Relaxed structures: Sr5Pb3F

In Sr5Pb3F, one F atom in 4 was replaced by N, O or P. All runs used one cell of 36 atoms, in which the atoms and the lattice relaxed.

Sr5Pb3F (Fmmm), relaxed in r2SCAN+rVV10:
{"group": "Fmmm", "cell": {"a": 12.269, "b": 12.279, "c": 15.816}, "sites": [["F", "8i", 0, 0, 0.25], ["Pb", "8f", 0.25, 0.25, 0.25], ["Pb", "8g", 0.1269, 0, 0], ["Pb", "8h", 0, 0.1265, 0.5], ["Sr", "8e", 0.25, 0.25, 0], ["Sr", "16m", 0, 0.1595, 0.1517], ["Sr", "16n", 0.16, 0, 0.3481]]}

N substituting for F in Sr5Pb3F (Fmmm), 1 in 4, relaxed in r2SCAN:
{"group": "Amm2", "cell": {"a": 12.366, "b": 12.353, "c": 16.024}, "sites": [["F", "2a", 0, 0, 0], ["F", "2a", 0, 0, 0.4996], ["F", "2b", 0.5, 0, 0.0004], ["N", "2b", 0.5, 0, 0.5002], ["Pb", "4c", 0.1257, 0, 0.7492], ["Pb", "4c", 0.3751, 0, 0.2432], ["Pb", "4d", 0, 0.126, 0.2517], ["Pb", "4e", 0.5, 0.1247, 0.756], ["Pb", "8f", 0.2455, 0.2457, 0], ["Sr", "4c", 0.1576, 0, 0.0981], ["Sr", "4c", 0.1623, 0, 0.4036], ["Sr", "4c", 0.3387, 0, 0.9056], ["Sr", "4c", 0.3505, 0, 0.5919], ["Sr", "4d", 0, 0.1591, 0.9025], ["Sr", "4d", 0, 0.1597, 0.5972], ["Sr", "4e", 0.5, 0.1483, 0.4071], ["Sr", "4e", 0.5, 0.1641, 0.0937], ["Sr", "8f", 0.2509, 0.2493, 0.75]]}

N substituting for F in Sr5Pb3F (Fmmm), 1 in 4, relaxed in PBEsol:
{"group": "Amm2", "cell": {"a": 12.232, "b": 12.219, "c": 15.833}, "sites": [["F", "2a", 0, 0, 0.4994], ["F", "2a", 0, 0, 0.9998], ["F", "2b", 0.5, 0, 0.0007], ["N", "2b", 0.5, 0, 0.5004], ["Pb", "4c", 0.1266, 0, 0.749], ["Pb", "4c", 0.3743, 0, 0.2431], ["Pb", "4d", 0, 0.1266, 0.2517], ["Pb", "4e", 0.5, 0.1258, 0.7563], ["Pb", "8f", 0.2459, 0.2462, 0], ["Sr", "4c", 0.1578, 0, 0.0977], ["Sr", "4c", 0.1631, 0, 0.4041], ["Sr", "4c", 0.3387, 0, 0.9059], ["Sr", "4c", 0.3499, 0, 0.5926], ["Sr", "4d", 0, 0.1593, 0.9026], ["Sr", "4d", 0, 0.1599, 0.5967], ["Sr", "4e", 0.5, 0.149, 0.4068], ["Sr", "4e", 0.5, 0.165, 0.0935], ["Sr", "8f", 0.2509, 0.2494, 0.75]]}

N substituting for F in Sr5Pb3F (Fmmm), 1 in 4, relaxed in r2SCAN+rVV10:
{"group": "Amm2", "cell": {"a": 12.297, "b": 12.282, "c": 15.878}, "sites": [["F", "2a", 0, 0, 0.4994], ["F", "2a", 0, 0, 0.9999], ["F", "2b", 0.5, 0, 0.0006], ["N", "2b", 0.5, 0, 0.5004], ["Pb", "4c", 0.126, 0, 0.7491], ["Pb", "4c", 0.375, 0, 0.243], ["Pb", "4d", 0, 0.1261, 0.2517], ["Pb", "4e", 0.5, 0.1251, 0.7562], ["Pb", "8f", 0.2457, 0.246, 0], ["Sr", "4c", 0.158, 0, 0.098], ["Sr", "4c", 0.1631, 0, 0.4038], ["Sr", "4c", 0.3382, 0, 0.9057], ["Sr", "4c", 0.3495, 0, 0.5927], ["Sr", "4d", 0, 0.1596, 0.9023], ["Sr", "4d", 0, 0.1601, 0.5971], ["Sr", "4e", 0.5, 0.1492, 0.4066], ["Sr", "4e", 0.5, 0.1651, 0.0935], ["Sr", "8f", 0.2509, 0.2493, 0.75]]}

N substituting for F in Sr5Pb3F (Fmmm), 1 in 4, relaxed in HSE06:
{"group": "Amm2", "cell": {"a": 12.376, "b": 12.366, "c": 16.164}, "sites": [["F", "2a", 0, 0, 0.0002], ["F", "2a", 0, 0, 0.4996], ["F", "2b", 0.5, 0, 0.0005], ["N", "2b", 0.5, 0, 0.5], ["Pb", "4c", 0.1252, 0, 0.7494], ["Pb", "4c", 0.3763, 0, 0.243], ["Pb", "4d", 0, 0.1259, 0.2516], ["Pb", "4e", 0.5, 0.1231, 0.7562], ["Pb", "8f", 0.2458, 0.2456, 0], ["Sr", "4c", 0.1569, 0, 0.0982], ["Sr", "4c", 0.1614, 0, 0.4035], ["Sr", "4c", 0.3384, 0, 0.9068], ["Sr", "4c", 0.3514, 0, 0.5901], ["Sr", "4d", 0, 0.159, 0.9031], ["Sr", "4d", 0, 0.1596, 0.5969], ["Sr", "4e", 0.5, 0.1473, 0.4082], ["Sr", "4e", 0.5, 0.1639, 0.0929], ["Sr", "8f", 0.2507, 0.2495, 0.75]]}

O substituting for F in Sr5Pb3F (Fmmm), 1 in 4, relaxed in r2SCAN:
{"group": "Amm2", "cell": {"a": 12.356, "b": 12.347, "c": 15.964}, "sites": [["F", "2a", 0, 0, 0], ["F", "2a", 0, 0, 0.4998], ["F", "2b", 0.5, 0, 0.0003], ["O", "2b", 0.5, 0, 0.5], ["Pb", "4c", 0.1263, 0, 0.7494], ["Pb", "4c", 0.3741, 0, 0.2474], ["Pb", "4d", 0, 0.1268, 0.2505], ["Pb", "4e", 0.5, 0.1258, 0.7529], ["Pb", "8f", 0.2479, 0.2479, 0], ["Sr", "4c", 0.1585, 0, 0.0983], ["Sr", "4c", 0.1596, 0, 0.402], ["Sr", "4c", 0.3401, 0, 0.9034], ["Sr", "4c", 0.3496, 0, 0.5919], ["Sr", "4d", 0, 0.1594, 0.9021], ["Sr", "4d", 0, 0.1597, 0.5978], ["Sr", "4e", 0.5, 0.1502, 0.4076], ["Sr", "4e", 0.5, 0.1604, 0.0968], ["Sr", "8f", 0.2512, 0.2494, 0.75]]}

O substituting for F in Sr5Pb3F (Fmmm), 1 in 4, relaxed in PBEsol:
{"group": "Amm2", "cell": {"a": 12.225, "b": 12.218, "c": 15.781}, "sites": [["F", "2a", 0, 0, 0.4997], ["F", "2a", 0, 0, 0.9999], ["F", "2b", 0.5, 0, 0.0003], ["O", "2b", 0.5, 0, 0.5001], ["Pb", "4c", 0.1271, 0, 0.7492], ["Pb", "4c", 0.3734, 0, 0.2473], ["Pb", "4d", 0, 0.1274, 0.2505], ["Pb", "4e", 0.5, 0.1267, 0.7531], ["Pb", "8f", 0.248, 0.2481, 0.9999], ["Sr", "4c", 0.1587, 0, 0.0979], ["Sr", "4c", 0.1601, 0, 0.4025], ["Sr", "4c", 0.3399, 0, 0.9038], ["Sr", "4c", 0.3491, 0, 0.5922], ["Sr", "4d", 0, 0.1595, 0.9023], ["Sr", "4d", 0, 0.1599, 0.5973], ["Sr", "4e", 0.5, 0.1507, 0.4077], ["Sr", "4e", 0.5, 0.1609, 0.0964], ["Sr", "8f", 0.2511, 0.2495, 0.75]]}

O substituting for F in Sr5Pb3F (Fmmm), 1 in 4, relaxed in r2SCAN+rVV10:
{"group": "Amm2", "cell": {"a": 12.287, "b": 12.278, "c": 15.829}, "sites": [["F", "2a", 0, 0, 0.4997], ["F", "2a", 0, 0, 0.9999], ["F", "2b", 0.5, 0, 0.0003], ["O", "2b", 0.5, 0, 0.5001], ["Pb", "4c", 0.1265, 0, 0.7493], ["Pb", "4c", 0.3739, 0, 0.2472], ["Pb", "4d", 0, 0.1269, 0.2505], ["Pb", "4e", 0.5, 0.1261, 0.7531], ["Pb", "8f", 0.2479, 0.248, 0], ["Sr", "4c", 0.1589, 0, 0.0982], ["Sr", "4c", 0.1602, 0, 0.4022], ["Sr", "4c", 0.3397, 0, 0.9036], ["Sr", "4c", 0.3488, 0, 0.5924], ["Sr", "4d", 0, 0.1598, 0.9021], ["Sr", "4d", 0, 0.1601, 0.5977], ["Sr", "4e", 0.5, 0.1509, 0.4073], ["Sr", "4e", 0.5, 0.1611, 0.0966], ["Sr", "8f", 0.2511, 0.2495, 0.75]]}

O substituting for F in Sr5Pb3F (Fmmm), 1 in 4, relaxed in HSE06:
{"group": "Amm2", "cell": {"a": 12.376, "b": 12.363, "c": 16.063}, "sites": [["F", "2a", 0, 0, 0.0001], ["F", "2a", 0, 0, 0.4997], ["F", "2b", 0.5, 0, 0.0004], ["O", "2b", 0.5, 0, 0.4998], ["Pb", "4c", 0.1258, 0, 0.7494], ["Pb", "4c", 0.375, 0, 0.2474], ["Pb", "4d", 0, 0.1268, 0.2504], ["Pb", "4e", 0.5, 0.1248, 0.7528], ["Pb", "8f", 0.2481, 0.2479, 0], ["Sr", "4c", 0.1579, 0, 0.0985], ["Sr", "4c", 0.1588, 0, 0.4018], ["Sr", "4c", 0.3403, 0, 0.9043], ["Sr", "4c", 0.3503, 0, 0.5907], ["Sr", "4d", 0, 0.1594, 0.9025], ["Sr", "4d", 0, 0.1597, 0.5975], ["Sr", "4e", 0.5, 0.1497, 0.4083], ["Sr", "4e", 0.5, 0.1603, 0.0964], ["Sr", "8f", 0.2509, 0.2496, 0.75]]}
